Crystal record: TmFe2In (Fm-3m)

TmFe2In was built from TmCu2In (Fm-3m) by replacing Cu by Fe.

Structure relaxed by PBEsol in the program VASP. Relaxed separately: the machine-learned potential PET-OMat-S and r2SCAN (our DFT code).

Computing times, on virtual CPUs of a shared Intel Xeon (Granite Rapids) server
Method | k-points | One run
PBEsol (VASP) | 11×11×11 | not given
r2SCAN (our DFT code) | 11×11×11 | 2.8 min on 1 CPU
PET-OMat-S | n/a | under 1 s on 1 CPU
One run is the wall time to compute the 4-atom cell from scratch, at fixed geometry with those k-points, plus any analysis of its bands, orbitals and charges, which differs between methods.

A machine-learned potential finds that this structure, once disturbed, distorts and gains at least 127 meV per atom. The density of states is a broadened average over interpolated bands, and can be 20% or more from the value at the Fermi level itself. PBEsol: Without U the 4f levels lie too near the Fermi level. r2SCAN: Without U the 4f levels lie too near the Fermi level. Bulk TmFe2In was computed with parallel spins. At its relaxed geometry under PBEsol, one antiparallel start ends about 140 meV per magnetic atom higher, and no other order was tried.

data_TmFe2In
_symmetry_space_group_name_H-M 'Fm-3m'
_symmetry_Int_Tables_number 225
_cell_length_a 6.387
_cell_length_b 6.387
_cell_length_c 6.387
_cell_angle_alpha 90
_cell_angle_beta 90
_cell_angle_gamma 90
loop_
_atom_site_label
_atom_site_fract_x
_atom_site_fract_y
_atom_site_fract_z
Fe1 0.25 0.25 0.25
In1 0 0 0
Tm1 0 0 0.5

Property | Method and value
Formation energy (eV/atom) | PBEsol gives 0.136, PET-OMat-S gives 0.139
Spin moment per atom (μB) | PBEsol gives 1.40, r2SCAN gives 1.76
Volume per atom (Å³) | PBEsol gives 16.29, PET-OMat-S gives 17.21
Bulk modulus (GPa) | PET-OMat-S gives 54
Density of states at E_F (states/eV per atom) | PBEsol gives 2.27, r2SCAN gives 2.41

It has no band gap in PBEsol, and the states at the Fermi level are mainly Tm f and Fe d.

At 0 K, PBEsol in our DFT code finds no imaginary vibration at the zone centre, though PET-OMat-S finds it unstable, with imaginary vibration in a supercell of 32 atoms (down to 52i cm⁻¹). In PBEsol it is unstable against its elements.